Relaxed structures: Fe3Ge

Films of Fe3Ge with (0001) faces were cut to different thicknesses. Each has the bulk's composition, and bare surfaces. The in-plane lattice was held at the bulk's, and all atoms relaxed.

Fe3Ge (P63/mmc), spin-polarized, relaxed in LDA (VASP):
{"group": "P6_3/mmc", "cell": {"a": 4.955, "c": 4.037}, "sites": [["Fe", "6h", 0.1644, 0.3289, 0.75], ["Ge", "2c", "1/3", "2/3", 0.25]]}

The (0001) surface of Fe3Ge (P63/mmc), 4.0 Å film, spin-polarized, relaxed in LDA (VASP):
8
Lattice="4.9554 0 0 -2.4777 4.2915 0 0 0 15.0193" pbc="T T F"
Ge 2.478 1.431 6.248
Fe 0 1.433 6.579
Fe -1.237 3.575 6.579
Fe 1.237 3.575 6.579
Fe 1.241 0.716 8.44
Fe 3.715 0.716 8.44
Fe 2.478 2.859 8.44
Ge 0 2.861 8.771

The (0001) surface of Fe3Ge (P63/mmc), 6.1 Å film, spin-polarized, relaxed in LDA (VASP):
12
Lattice="4.9554 0 0 -2.4777 4.2915 0 0 0 17.0386" pbc="T T F"
Ge 2.478 1.431 6.289
Fe 0 1.394 6.536
Fe -1.271 3.595 6.536
Fe 1.271 3.595 6.536
Fe 1.243 0.717 8.519
Fe 3.713 0.717 8.519
Ge 0 2.861 8.519
Fe 2.478 2.857 8.519
Fe 0 1.394 10.503
Fe -1.271 3.595 10.503
Fe 1.271 3.595 10.503
Ge 2.478 1.431 10.75

The (0001) surface of Fe3Ge (P63/mmc), 8.1 Å film, spin-polarized, relaxed in LDA (VASP):
16
Lattice="4.9554 0 0 -2.4777 4.2915 0 0 0 19.0579" pbc="T T F"
Ge 2.478 1.431 6.278
Fe 0 1.392 6.539
Fe -1.272 3.595 6.539
Fe 1.272 3.595 6.539
Fe 1.234 0.713 8.489
Fe 3.721 0.713 8.489
Ge 0 2.861 8.536
Fe 2.478 2.866 8.489
Ge 2.478 1.431 10.521
Fe 0 1.425 10.569
Fe -1.244 3.579 10.569
Fe 1.244 3.579 10.569
Fe 1.206 0.696 12.519
Fe 3.75 0.696 12.519
Fe 2.478 2.899 12.519
Ge 0 2.861 12.78
